Hexagonal IrPd5 from first principles

The starting structure is a calculated one from the Alexandria database (agm005546611).

How was it computed?
The geometry is from r2SCAN (our DFT code, 500 eV cutoff) under symmetry constraints. Single-point runs followed with the hybrid HSE06 (our DFT code). Values from PBEsol (our DFT code) follow a separate relaxation.

Computing times, on virtual CPUs of a shared AMD EPYC server
Method | k-points | One run
r2SCAN (our DFT code) | 16×16×3 | 66 s on 1 CPU
r2SCAN (VASP) | 16×16×3 | not given
PBEsol (our DFT code) | 16×16×3 | 42 s on 1 CPU
r2SCAN+SOC (our DFT code) | 16×16×3 | 2.3 min on 1 CPU
HSE06 (our DFT code) | 15×15×3 | 53 s on 8 CPUs
One run is the wall time to compute the 6-atom cell from scratch, at fixed geometry with those k-points, plus any analysis of its bands, orbitals and charges, which differs between methods.

HSE06 tends to make a metal's bands too wide and its moments too large, so a GGA is often nearer to measurement. The density of states is a broadened average over interpolated bands, and can be 20% or more from the value at the Fermi level itself.

Where are the atoms?
data_IrPd5
_symmetry_space_group_name_H-M 'P-6m2'
_symmetry_Int_Tables_number 187
_cell_length_a 2.743
_cell_length_b 2.743
_cell_length_c 13.659
_cell_angle_alpha 90
_cell_angle_beta 90
_cell_angle_gamma 120
loop_
_atom_site_label
_atom_site_fract_x
_atom_site_fract_y
_atom_site_fract_z
Pd1 0 0 0.5
Pd2 0.6667 0.3333 0.3312
Pd3 0 0 0.162
Ir1 0.6667 0.3333 0

What does the calculation predict?
Property | Method and value
Formation energy (eV/atom) | r2SCAN gives 0.086, PBEsol gives 0.081
Volume per atom (Å³) | r2SCAN gives 14.83, PBEsol gives 14.50
Bulk modulus (GPa) | PBEsol gives 227
Density of states at E_F (states/eV per atom) | r2SCAN gives 1.92, HSE06 gives 1.37, PBEsol gives 2.00
Shear modulus (GPa) | PBEsol gives 58
Debye temperature from elasticity (K) | PBEsol gives 282

It has no band gap in r2SCAN, and the states at the Fermi level are mainly Pd d. It has none in HSE06 either.

What is known of its stability?
At 0 K, PBEsol finds no imaginary vibration at the zone centre. In r2SCAN it is unstable against its elements.